Relaxed structures: Cu2CaGeTe4

Biaxial strain was applied to Cu2CaGeTe4 in the (100) plane. Positive strain is tensile. The atoms and the rest of the lattice relaxed, so that the only stress is the imposed one.

Cu2CaGeTe4 (I-42m), relaxed in HSE06 (our DFT code):
{"group": "I-42m", "cell": {"a": 6.563, "c": 11.38}, "sites": [["Ca", "2a", 0, 0, 0], ["Cu", "4d", 0, 0.5, 0.25], ["Ge", "2b", 0, 0, 0.5], ["Te", "8i", 0.2189, 0.2189, 0.6424]]}

Cu2CaGeTe4 (I-42m), relaxed in GAM (VASP):
{"group": "I-42m", "cell": {"a": 6.656, "c": 11.978}, "sites": [["Ca", "2a", 0, 0, 0], ["Cu", "4d", 0, 0.5, 0.25], ["Ge", "2b", 0, 0, 0.5], ["Te", "8i", 0.2216, 0.2216, 0.6391]]}

Cu2CaGeTe4 (I-42m), relaxed in PBEsol+D3 (GPAW):
{"group": "I-42m", "cell": {"a": 6.431, "c": 11.116}, "sites": [["Ca", "2a", 0, 0, 0], ["Cu", "4d", 0, 0.5, 0.25], ["Ge", "2b", 0, 0, 0.5], ["Te", "8i", 0.2225, 0.2225, 0.6456]]}

Cu2CaGeTe4 (I-42m), relaxed in r2SCAN+D3(BJ)-ATM+SOC (our DFT code):
{"group": "I-42m", "cell": {"a": 6.499, "c": 11.337}, "sites": [["Ca", "2a", 0, 0, 0], ["Cu", "4d", 0, 0.5, 0.25], ["Ge", "2b", 0, 0, 0.5], ["Te", "8i", 0.2212, 0.2212, 0.6443]]}

Cu2CaGeTe4 (I-42m), relaxed in HSE03 (our DFT code):
{"group": "I-42m", "cell": {"a": 6.566, "c": 11.404}, "sites": [["Ca", "2a", 0, 0, 0], ["Cu", "4d", 0, 0.5, 0.25], ["Ge", "2b", 0, 0, 0.5], ["Te", "8i", 0.2191, 0.2191, 0.6426]]}

Cu2CaGeTe4 (I-42m), -0.8% biaxial strain in the (100) plane, relaxed in HSE06 (our DFT code):
{"group": "I222", "cell": {"a": 6.511, "b": 6.631, "c": 11.29}, "sites": [["Ca", "2a", 0, 0, 0], ["Cu", "4j", 0, 0.5, 0.2522], ["Ge", "2c", 0, 0, 0.5], ["Te", "8k", 0.2198, 0.2178, 0.3573]]}

Cu2CaGeTe4 (I-42m), -0.8% biaxial strain in the (100) plane, relaxed in PBEsol (our DFT code):
{"group": "I222", "cell": {"a": 6.405, "b": 6.532, "c": 11.239}, "sites": [["Ca", "2a", 0, 0, 0], ["Cu", "4j", 0, 0.5, 0.2529], ["Ge", "2c", 0, 0, 0.5], ["Te", "8k", 0.2231, 0.2205, 0.3537]]}

Cu2CaGeTe4 (I-42m), -0.8% biaxial strain in the (100) plane, relaxed in r2SCAN (our DFT code):
{"group": "I222", "cell": {"a": 6.467, "b": 6.589, "c": 11.338}, "sites": [["Ca", "2a", 0, 0, 0], ["Cu", "4j", 0, 0.5, 0.2524], ["Ge", "2c", 0, 0, 0.5], ["Te", "8k", 0.2218, 0.2197, 0.3557]]}

Cu2CaGeTe4 (I-42m), -0.8% biaxial strain in the (100) plane, relaxed in GAM (VASP):
{"group": "I222", "cell": {"a": 6.603, "b": 6.719, "c": 11.884}, "sites": [["Ca", "2a", 0, 0, 0], ["Cu", "4j", 0, 0.5, 0.2513], ["Ge", "2c", 0, 0, 0.5], ["Te", "8k", 0.2222, 0.2208, 0.3606]]}

Cu2CaGeTe4 (I-42m), -0.8% biaxial strain in the (100) plane, relaxed in HSE03 (our DFT code):
{"group": "I222", "cell": {"a": 6.513, "b": 6.634, "c": 11.312}, "sites": [["Ca", "2a", 0, 0, 0], ["Cu", "4j", 0, 0.5, 0.2522], ["Ge", "2c", 0, 0, 0.5], ["Te", "8k", 0.2201, 0.2181, 0.3571]]}

Cu2CaGeTe4 (I-42m), -0.8% biaxial strain in the (100) plane, relaxed in LDA (CP2K):
{"group": "I222", "cell": {"a": 6.345, "b": 6.471, "c": 11.289}, "sites": [["Ca", "2a", 0, 0, 0], ["Cu", "4j", 0, 0.5, 0.2529], ["Ge", "2c", 0, 0, 0.5], ["Te", "8k", 0.224, 0.2213, 0.355]]}

Cu2CaGeTe4 (I-42m), -1.6% biaxial strain in the (100) plane, relaxed in HSE06 (our DFT code):
{"group": "I222", "cell": {"a": 6.458, "b": 6.698, "c": 11.199}, "sites": [["Ca", "2a", 0, 0, 0], ["Cu", "4j", 0, 0.5, 0.2546], ["Ge", "2c", 0, 0, 0.5], ["Te", "8k", 0.2209, 0.2168, 0.357]]}

Cu2CaGeTe4 (I-42m), -1.6% biaxial strain in the (100) plane, relaxed in PBEsol (our DFT code):
{"group": "I222", "cell": {"a": 6.354, "b": 6.605, "c": 11.148}, "sites": [["Ca", "2a", 0, 0, 0], ["Cu", "4j", 0, 0.5, 0.256], ["Ge", "2c", 0, 0, 0.5], ["Te", "8k", 0.2243, 0.2192, 0.3534]]}

Cu2CaGeTe4 (I-42m), -1.6% biaxial strain in the (100) plane, relaxed in r2SCAN (our DFT code):
{"group": "I222", "cell": {"a": 6.415, "b": 6.658, "c": 11.247}, "sites": [["Ca", "2a", 0, 0, 0], ["Cu", "4j", 0, 0.5, 0.2549], ["Ge", "2c", 0, 0, 0.5], ["Te", "8k", 0.2228, 0.2186, 0.3554]]}

Cu2CaGeTe4 (I-42m), -1.6% biaxial strain in the (100) plane, relaxed in GAM (VASP):
{"group": "I222", "cell": {"a": 6.55, "b": 6.782, "c": 11.788}, "sites": [["Ca", "2a", 0, 0, 0], ["Cu", "4j", 0, 0.5, 0.2534], ["Ge", "2c", 0, 0, 0.5], ["Te", "8k", 0.2231, 0.2198, 0.3603]]}

Cu2CaGeTe4 (I-42m), -1.6% biaxial strain in the (100) plane, relaxed in HSE03 (our DFT code):
{"group": "I222", "cell": {"a": 6.461, "b": 6.701, "c": 11.221}, "sites": [["Ca", "2a", 0, 0, 0], ["Cu", "4j", 0, 0.5, 0.2545], ["Ge", "2c", 0, 0, 0.5], ["Te", "8k", 0.2211, 0.2171, 0.3568]]}

Cu2CaGeTe4 (I-42m), -1.6% biaxial strain in the (100) plane, relaxed in LDA (CP2K):
{"group": "I222", "cell": {"a": 6.294, "b": 6.545, "c": 11.198}, "sites": [["Ca", "2a", 0, 0, 0], ["Cu", "4j", 0, 0.5, 0.2564], ["Ge", "2c", 0, 0, 0.5], ["Te", "8k", 0.2255, 0.2198, 0.3548]]}

Cu2CaGeTe4 (I-42m), -2.4% biaxial strain in the (100) plane, relaxed in HSE06 (our DFT code):
{"group": "I222", "cell": {"a": 6.406, "b": 6.763, "c": 11.108}, "sites": [["Ca", "2a", 0, 0, 0], ["Cu", "4j", 0, 0.5, 0.257], ["Ge", "2c", 0, 0, 0.5], ["Te", "8k", 0.222, 0.2159, 0.3566]]}

Cu2CaGeTe4 (I-42m), -2.4% biaxial strain in the (100) plane, relaxed in PBEsol (our DFT code):
{"group": "I222", "cell": {"a": 6.302, "b": 6.675, "c": 11.057}, "sites": [["Ca", "2a", 0, 0, 0], ["Cu", "4j", 0, 0.5, 0.259], ["Ge", "2c", 0, 0, 0.5], ["Te", "8k", 0.2256, 0.218, 0.3531]]}

Cu2CaGeTe4 (I-42m), -2.4% biaxial strain in the (100) plane, relaxed in r2SCAN (our DFT code):
{"group": "I222", "cell": {"a": 6.363, "b": 6.724, "c": 11.155}, "sites": [["Ca", "2a", 0, 0, 0], ["Cu", "4j", 0, 0.5, 0.2574], ["Ge", "2c", 0, 0, 0.5], ["Te", "8k", 0.2239, 0.2176, 0.3552]]}

Cu2CaGeTe4 (I-42m), -2.4% biaxial strain in the (100) plane, relaxed in GAM (VASP):
{"group": "I222", "cell": {"a": 6.497, "b": 6.844, "c": 11.692}, "sites": [["Ca", "2a", 0, 0, 0], ["Cu", "4j", 0, 0.5, 0.255], ["Ge", "2c", 0, 0, 0.5], ["Te", "8k", 0.2239, 0.219, 0.36]]}

Cu2CaGeTe4 (I-42m), -2.4% biaxial strain in the (100) plane, relaxed in PBEsol+D3 (GPAW):
{"group": "I222", "cell": {"a": 6.276, "b": 6.65, "c": 10.85}, "sites": [["Ca", "2a", 0, 0, 0], ["Cu", "4j", 0, 0.5, 0.2591], ["Ge", "2c", 0, 0, 0.5], ["Te", "8k", 0.2265, 0.2186, 0.3536]]}

Cu2CaGeTe4 (I-42m), -2.4% biaxial strain in the (100) plane, relaxed in r2SCAN+D3(BJ)-ATM+SOC (our DFT code):
{"group": "I222", "cell": {"a": 6.343, "b": 6.708, "c": 11.065}, "sites": [["Ca", "2a", 0, 0, 0], ["Cu", "4j", 0, 0.5, 0.2582], ["Ge", "2c", 0, 0, 0.5], ["Te", "8k", 0.2246, 0.2177, 0.3549]]}

Cu2CaGeTe4 (I-42m), -2.4% biaxial strain in the (100) plane, relaxed in HSE03 (our DFT code):
{"group": "I222", "cell": {"a": 6.408, "b": 6.767, "c": 11.13}, "sites": [["Ca", "2a", 0, 0, 0], ["Cu", "4j", 0, 0.5, 0.257], ["Ge", "2c", 0, 0, 0.5], ["Te", "8k", 0.2222, 0.2161, 0.3565]]}

Cu2CaGeTe4 (I-42m), -2.4% biaxial strain in the (100) plane, relaxed in LDA (CP2K):
{"group": "I222", "cell": {"a": 6.242, "b": 6.615, "c": 11.106}, "sites": [["Ca", "2a", 0, 0, 0], ["Cu", "4j", 0, 0.5, 0.2594], ["Ge", "2c", 0, 0, 0.5], ["Te", "8k", 0.2268, 0.2185, 0.3546]]}

Cu2CaGeTe4 (I-42m), -2.4% biaxial strain in the (100) plane, other dimensions held, relaxed in HSE06 (our DFT code):
{"group": "I222", "cell": {"a": 6.406, "b": 6.563, "c": 11.108}, "sites": [["Ca", "2a", 0, 0, 0], ["Cu", "4j", 0, 0.5, 0.2539], ["Ge", "2c", 0, 0, 0.5], ["Te", "8k", 0.2213, 0.218, 0.3566]]}

Cu2CaGeTe4 (I-42m), -2.4% biaxial strain in the (100) plane, other dimensions held, relaxed in PBEsol (our DFT code):
{"group": "I222", "cell": {"a": 6.302, "b": 6.457, "c": 11.057}, "sites": [["Ca", "2a", 0, 0, 0], ["Cu", "4j", 0, 0.5, 0.2551], ["Ge", "2c", 0, 0, 0.5], ["Te", "8k", 0.2246, 0.2202, 0.3535]]}

Cu2CaGeTe4 (I-42m), -2.4% biaxial strain in the (100) plane, other dimensions held, relaxed in r2SCAN (our DFT code):
{"group": "I222", "cell": {"a": 6.363, "b": 6.519, "c": 11.155}, "sites": [["Ca", "2a", 0, 0, 0], ["Cu", "4j", 0, 0.5, 0.2542], ["Ge", "2c", 0, 0, 0.5], ["Te", "8k", 0.2231, 0.2196, 0.3553]]}

Cu2CaGeTe4 (I-42m), -2.4% biaxial strain in the (100) plane, other dimensions held, relaxed in GAM (VASP):
{"group": "I222", "cell": {"a": 6.497, "b": 6.656, "c": 11.692}, "sites": [["Ca", "2a", 0, 0, 0], ["Cu", "4j", 0, 0.5, 0.2532], ["Ge", "2c", 0, 0, 0.5], ["Te", "8k", 0.2234, 0.2206, 0.3598]]}

Cu2CaGeTe4 (I-42m), -2.4% biaxial strain in the (100) plane, other dimensions held, relaxed in HSE03 (our DFT code):
{"group": "I222", "cell": {"a": 6.408, "b": 6.566, "c": 11.13}, "sites": [["Ca", "2a", 0, 0, 0], ["Cu", "4j", 0, 0.5, 0.254], ["Ge", "2c", 0, 0, 0.5], ["Te", "8k", 0.2216, 0.2182, 0.3564]]}

Cu2CaGeTe4 (I-42m), -2.4% biaxial strain in the (100) plane, other dimensions held, relaxed in LDA (CP2K):
{"group": "I222", "cell": {"a": 6.242, "b": 6.396, "c": 11.106}, "sites": [["Ca", "2a", 0, 0, 0], ["Cu", "4j", 0, 0.5, 0.2551], ["Ge", "2c", 0, 0, 0.5], ["Te", "8k", 0.2256, 0.2208, 0.3551]]}
